Computed properties of YGeTaO6 (P-31c)

YGeTaO6 was modelled from YTiTaO6 (P-31c) by replacing Ti by Ge.

How was it computed?
Structure relaxed by r2SCAN in the program VASP. Also run on that structure: the hybrid HSE06 (VASP). Relaxed separately: PBEsol (VASP) and the machine-learned potential SevenNet-l3i5.

Computing times, on virtual CPUs of a shared Intel Xeon server
Method | k-points | One run
r2SCAN (VASP) | 5×5×3 | 6.7 min on 1 CPU
PBEsol (VASP) | 5×5×3 | 3.9 min on 1 CPU
HSE06 (VASP) | 3×3×1 | 12 min on 2 CPUs
SevenNet-l3i5 | n/a | 1.3 s on 1 CPU
One run is the wall time to compute the 18-atom cell from scratch, at fixed geometry with those k-points, plus any analysis of its bands, orbitals and charges, which differs between methods.

Where are the atoms?
data_YGeTaO6
_symmetry_space_group_name_H-M 'P-31c'
_symmetry_Int_Tables_number 163
_cell_length_a 5.105
_cell_length_b 5.105
_cell_length_c 9.715
_cell_angle_alpha 90
_cell_angle_beta 90
_cell_angle_gamma 120
loop_
_atom_site_label
_atom_site_fract_x
_atom_site_fract_y
_atom_site_fract_z
O1 0.013 0.3704 0.1405
Ge1 0.3333 0.6667 0.25
Y1 0 0 0
Ta1 0.6667 0.3333 0.25

Y has 6 O at 2.31 Å; Ta has 6 O at 1.99 Å; Ge has 6 O at 1.90 Å.

What does the calculation predict?
Band gap (eV): r2SCAN gives 4.13, HSE06 gives 5.25, PBEsol gives 3.55
Formation energy (eV/atom): r2SCAN gives −2.961, PBEsol gives −2.782, SevenNet-l3i5 gives −2.669
Volume per atom (Å³): r2SCAN gives 12.18, PBEsol gives 12.10, SevenNet-l3i5 gives 12.53
Mean static permittivity: PBEsol gives 21.7
Bulk modulus (GPa): r2SCAN gives 173, PBEsol gives 166, SevenNet-l3i5 gives 153
Harmonic-mean electron mass (m_e): r2SCAN gives 1.039, PBEsol gives 0.993

In r2SCAN the gap is nearly direct; the valence edge is mainly O p; the conduction edge is mainly Ta d.

What is known of its stability?
At 0 K, PBEsol finds no imaginary vibration at the zone centre.